Relaxed structures: La2O3

One point defect at a time was put into La2O3: O vacancy; La vacancy (site 2 of 2); O interstitial. The perfect cell has 40 atoms. Its lattice was held, and the atoms relaxed.

A neutral O vacancy in La2O3 (Ia-3), 40-atom cell, relaxed in r2SCAN:
39
Lattice="-8.0462 -4.6455 3.2849 8.0462 -4.6455 3.2849 0 9.291 3.2849" pbc="T T T"
O 1.868 -1.3 1.036
O 0.18 2.259 1.034
O -2.05 -0.989 1.059
La 3.983 -2.338 1.664
O 1.843 1.11 3.82
O 0.084 -2.165 3.87
O -1.935 1.03 3.854
O 0.29 4.566 4.044
O 3.8 -2.481 4.111
O -4.073 -2.048 4.051
O 3.722 4.644 4.15
O -5.902 0.93 4.19
La -5.803 -3.597 4.733
La 3.799 -0.122 4.739
La -1.996 -3.225 4.758
La 6.001 -3.237 4.762
La -1.773 3.341 4.751
La -0.195 6.829 4.755
La -0.005 0.009 4.949
La 2.016 3.226 4.943
La -3.947 6.883 4.932
La 0.162 -6.877 5.123
La 1.776 -3.268 5.145
La -3.799 0.127 5.09
La -6.036 3.224 5.129
La 5.789 3.607 5.129
O -3.717 -4.657 5.664
O 5.893 -0.896 5.683
O -2.142 5.548 5.679
O -0.249 -4.598 5.753
O 4.079 2.058 5.789
O -3.812 2.553 5.794
O -1.861 -1.18 6.03
O 1.948 -1.002 6.037
O -0.059 2.203 6.022
La -0.006 -4.652 8.202
O -0.215 -2.283 8.818
O 2.073 1.002 8.788
O -1.896 1.324 8.823

A neutral O vacancy in La2O3 (Ia-3), 40-atom cell, relaxed in PBEsol:
39
Lattice="-7.9768 -4.6054 3.2565 7.9768 -4.6054 3.2565 0 9.2108 3.2565" pbc="T T T"
O 1.857 -1.281 1.02
O -2.038 -0.987 1.041
O 0.169 2.239 1.012
La 3.949 -2.314 1.649
O 0.078 -2.15 3.846
O -1.918 1.026 3.831
O 1.83 1.087 3.798
O -4.027 -2.038 4.009
O 0.273 4.53 4.015
O 3.769 -2.46 4.073
O 3.7 4.607 4.125
O -5.856 0.933 4.151
La -5.752 -3.556 4.696
La -1.977 -3.199 4.72
La 5.948 -3.211 4.724
La 3.768 -0.119 4.701
La -1.759 3.312 4.711
La -0.191 6.772 4.714
La -0.007 0.009 4.91
La 1.998 3.198 4.878
La -3.908 6.82 4.89
La -3.771 0.124 5.047
La 0.154 -6.824 5.078
La 1.765 -3.236 5.1
La -5.984 3.199 5.087
La 5.738 3.573 5.085
O -3.695 -4.613 5.618
O 5.847 -0.9 5.633
O -2.121 5.508 5.631
O -0.228 -4.563 5.696
O 4.029 2.054 5.74
O -3.785 2.52 5.744
O -1.853 -1.166 5.971
O 1.931 -1.005 5.976
O -0.047 2.191 5.962
La 0 -4.615 8.131
O 2.055 1.004 8.718
O -0.207 -2.267 8.752
O -1.882 1.309 8.754

A neutral O interstitial in La2O3 (Ia-3), 40-atom cell, relaxed in r2SCAN:
41
Lattice="-8.0462 -4.6455 3.2849 8.0462 -4.6455 3.2849 0 9.291 3.2849" pbc="T T T"
O 1.87 -1.311 1.031
O -2.096 -0.93 1.027
O 0.336 2.202 2.255
O 0.083 -2.188 3.812
O -2.025 1.007 3.826
O 1.967 1.093 3.921
O 2.145 -5.557 4.115
O 3.813 -2.572 4.069
O -7.879 -2.323 4.086
O -4.119 -2.035 4.059
O 0.296 4.643 4.096
O -5.91 0.89 4.176
O 3.731 4.653 4.167
La -5.75 -3.644 4.743
La -2.008 -3.215 4.715
La 5.998 -3.229 4.737
La 3.791 -0.146 4.746
La -1.783 3.359 4.684
La -0.239 6.85 4.727
La 0.002 0 4.845
La 0.223 -6.825 4.968
La 2.024 3.209 5.04
La 1.762 -3.357 5.099
La -3.803 0.133 5.099
La -6.035 3.23 5.094
La 5.808 3.626 5.088
O -3.722 -4.661 5.64
O 5.894 -0.877 5.64
O -2.187 5.556 5.641
O -0.299 -4.576 5.728
O 4.134 2.039 5.772
O -3.812 2.563 5.766
O -0.086 2.189 5.94
O -1.84 -1.169 5.989
O 1.908 -1.049 6.005
La -0.001 -4.603 8.223
La -4.022 2.315 8.192
La 4.011 2.328 8.182
O -0.214 -2.279 8.793
O 2.068 0.967 8.762
O -1.87 1.334 8.769

A neutral O interstitial in La2O3 (Ia-3), 40-atom cell, relaxed in PBEsol:
41
Lattice="-7.9768 -4.6054 3.2565 7.9768 -4.6054 3.2565 0 9.2108 3.2565" pbc="T T T"
O 1.859 -1.301 1.013
O -2.078 -0.929 1.01
O 0.334 2.18 2.233
O 0.078 -2.173 3.787
O -2.003 1.006 3.801
O 1.944 1.088 3.888
O 3.783 -2.541 4.033
O -7.812 -2.301 4.043
O -4.076 -2.023 4.021
O 2.123 -5.517 4.082
O -5.863 0.891 4.141
O 0.283 4.598 4.06
O 3.708 4.614 4.132
La -1.767 3.33 4.645
La -5.701 -3.613 4.698
La -1.991 -3.187 4.674
La 5.949 -3.2 4.696
La 3.757 -0.145 4.702
La -0.238 6.792 4.686
La 0.001 0 4.806
La 0.221 -6.766 4.93
La -5.982 3.201 5.049
La 2.006 3.182 4.999
La 5.757 3.595 5.044
La 1.748 -3.328 5.055
La -3.77 0.132 5.056
O -3.699 -4.62 5.593
O 5.845 -0.877 5.589
O -2.163 5.515 5.592
O -0.287 -4.535 5.679
O 4.09 2.028 5.719
O -3.783 2.532 5.717
O -1.83 -1.155 5.93
O 1.892 -1.043 5.944
O -0.081 2.174 5.888
La -3.987 2.295 8.122
La 3.977 2.308 8.111
La -0.001 -4.566 8.152
O -0.207 -2.262 8.725
O 2.052 0.962 8.692
O -1.858 1.319 8.703
